Mn6Fe6Ga2AsP (I-42m)

This crystal was built from Mn3Fe3GaAs (P-4m2; itself made from Mn3Ge by substitution) by replacing 50% of the As by P in an ordered pattern.

Structure relaxed by PBEsol in the program VASP. Relaxed separately: the machine-learned potential SevenNet-l3i5.

Computing times, on virtual CPUs of a shared server
Method | k-points | One run
PBEsol (VASP) | 6×6×6 | 3.4 min on 16 CPUs
SevenNet-l3i5 | n/a | 1.4 s on 1 CPU
One run is the wall time to compute the 16-atom cell from scratch, at fixed geometry with those k-points, plus any analysis of its bands, orbitals and charges, which differs between methods.

The density of states is a broadened average over interpolated bands, and can be 20% or more from the value at the Fermi level itself. The formation energy's elemental references include antiferromagnetic fcc Mn and orthorhombic P. The spins were started parallel, and another order may lie lower. The k-mesh alone can make changes of about 3% in the density of states, so its trend here is hardly resolved.

Method | Formation energy (eV/atom) | Spin moment per atom (μB) | Volume per atom (Å³) | Density of states within 0.4 eV of E_F (states/eV per atom)
PBEsol | −0.136 | 1.47 | 11.41 | 0.77
SevenNet-l3i5 | −0.153 | n/a | 11.98 | n/a

It has no band gap in PBEsol, and the states at the Fermi level are mainly Fe d and Mn d.

At 0 K, SevenNet-l3i5 finds it unstable against strain. Its PBEsol energy of mixing from Mn3Fe3GaAs and Mn3Fe3GaP in the P-4m2 structure is +3 meV/atom.

data_Mn6Fe6Ga2AsP
_symmetry_space_group_name_H-M 'I-42m'
_symmetry_Int_Tables_number 121
_cell_length_a 5.049
_cell_length_b 5.049
_cell_length_c 14.324
_cell_angle_alpha 90
_cell_angle_beta 90
_cell_angle_gamma 90
loop_
_atom_site_label
_atom_site_fract_x
_atom_site_fract_y
_atom_site_fract_z
Mn1 0 0.5 0.25
Mn2 0.2551 0.2551 0.3785
Fe1 0.2484 0.2484 0.1227
Fe2 0 0.5 0
Ga1 0 0 0.2518
P1 0 0 0
As1 0 0 0.5